Crystal record: Cu4CdSnS6 (P2/m)

Cu4CdSnS6 was derived from Mg4CdZnS6 (P2/m; itself made from Mg2ZnO3 by substitution) by replacing Zn by Sn, then replacing Mg by Cu.

How was it computed?
Our DFT code relaxed the cell in PBEsol, with our DFT code's soft PAW datasets, plane waves to 420 eV, Gaussian smearing of 0.1 eV. A copy was also relaxed with the hybrid HSE06 (our DFT code).

Computing times, on virtual CPUs of a shared AMD EPYC server
Method | k-points | One run
PBEsol (our DFT code) | 5×8×3 | 48 s on 1 CPU
MS-PBEl (VASP) | 5×8×3 | not given
r2SCAN (GPAW) | 5×8×3 | not given
HSE06 (our DFT code) | 5×8×3 | 52 s on 6 CPUs
HSE12s (our DFT code) | 5×8×3 | 55 s on 6 CPUs
One run is the wall time to compute the 12-atom cell from scratch, at fixed geometry with those k-points, plus any analysis of its bands, orbitals and charges, which differs between methods.

A machine-learned potential finds that this structure, once disturbed, distorts and gains at least 53 meV per atom. The formation energy's elemental references include the S8 molecule. HSE06 tends to make a metal's bands too wide and its moments too large, so a GGA is often nearer to measurement. The density of states is a broadened average over interpolated bands, and can be 20% or more from the value at the Fermi level itself.

What does the calculation predict?
Property | Method and value
Formation energy (eV/atom) | PBEsol gives −0.246, HSE06 gives −0.242
Volume per atom (Å³) | PBEsol gives 16.55, HSE06 gives 18.20
Bulk modulus (GPa) | PBEsol gives 91
Density of states within 0.4 eV of E_F (states/eV per atom) | PBEsol gives 0.44, HSE06 gives 0.24

It has no band gap in PBEsol, and the states at the Fermi level are mainly S p and Cu d. It has none in HSE06 or HSE12s either.

What is known of its stability?
At 0 K, PBEsol finds no imaginary vibration at the zone centre, though the machine-learned potential PET-OMat-S finds it unstable, with imaginary vibration at the zone centre (down to 38i cm⁻¹).

Where are the atoms?
data_Cu4CdSnS6
_symmetry_space_group_name_H-M 'P2/m'
_symmetry_Int_Tables_number 10
_cell_length_a 6.65
_cell_length_b 3.456
_cell_length_c 8.692
_cell_angle_alpha 90
_cell_angle_beta 96.11
_cell_angle_gamma 90
loop_
_atom_site_label
_atom_site_fract_x
_atom_site_fract_y
_atom_site_fract_z
Cu1 0.1947 0.5 0.6383
Cu2 0.3027 0 0.3681
S1 0.2118 0.5 0.1793
S2 0.7206 0 0.1886
S3 0 0 0.5
S4 0.5 0.5 0.5
Sn1 0 0 0
Cd1 0.5 0.5 0